MnFeCo (I4mm)

MnFeCo was built from MnFeNi (Fmm2; itself made from Fe by substitution) by replacing Ni by Co.

How was it computed?
The geometry is from PBE (420 eV cutoff) under symmetry constraints. Values from the machine-learned potential MACE-MPA-0 follow a separate relaxation.

Computing times, on virtual CPUs of a shared Intel Xeon (Granite Rapids) server
Method | k-points | One run
PBE | 14×14×4 | 93 s on 4 CPUs
MACE-MPA-0 | n/a | under 1 s on 1 CPU
One run is the wall time to compute the 6-atom cell from scratch, at fixed geometry with those k-points, plus any analysis of its bands, orbitals and charges, which differs between methods.

The density of states is a broadened average over interpolated bands, and can be 20% or more from the value at the Fermi level itself. The formation energy's elemental references include antiferromagnetic fcc Mn. Bulk MnFeCo was computed with one antiparallel order, which can lower its symmetry. At its relaxed geometry under PBE, the parallel order ends within 15 meV per magnetic atom, so the true order is left open.

Where are the atoms?
The crystal is tetragonal (I4mm). Its 6-atom cell in extended XYZ format, in Å:
6
Lattice="1.7437 1.7437 0 -1.7437 1.7437 0 0 0 10.6002" pbc="T T T"
Mn 0 1.744 1.809
Mn 0 0 7.109
Fe 0 0 10.586
Fe 0 1.744 5.285
Co 0 0 3.506
Co 0 1.744 8.806

What does the calculation predict?
Formation energy (eV/atom): PBE gives 0.052, MACE-MPA-0 gives 0.024
Volume per atom (Å³): PBE gives 10.74, MACE-MPA-0 gives 11.19
Bulk modulus (GPa): MACE-MPA-0 gives 94
Density of states within 0.4 eV of E_F (states/eV per atom): PBE gives 1.41

It has no band gap in PBE, and the states at the Fermi level are mainly Mn d, Co d and Fe d. The force field MEAM disagrees on the bulk modulus, giving 175 GPa.

What is known of its stability?
At 0 K, MACE-MPA-0 finds no imaginary vibration at the zone centre. In PBE it is unstable against its elements.